Relaxed structures: Ag2CuSn

In Ag2CuSn, every Ag atom was replaced by Pd, In or Au. Each began in the structure of Ag2CuSn, and the atoms and the lattice relaxed within its symmetry.

Pd2CuSn (P21/m), held on the lattice of Ag2CuSn, relaxed in PBEsol (GPAW):
{"group": "P2_1/m", "cell": {"a": 4.892, "b": 4.548, "c": 6.036, "beta": 90.3}, "sites": [["Cu", "2e", 0.1505, 0.75, 0.4976], ["Pd", "2e", 0.1876, 0.75, 0.9847], ["Pd", "2e", 0.3439, 0.25, 0.7008], ["Sn", "2e", 0.3128, 0.25, 0.2331]]}
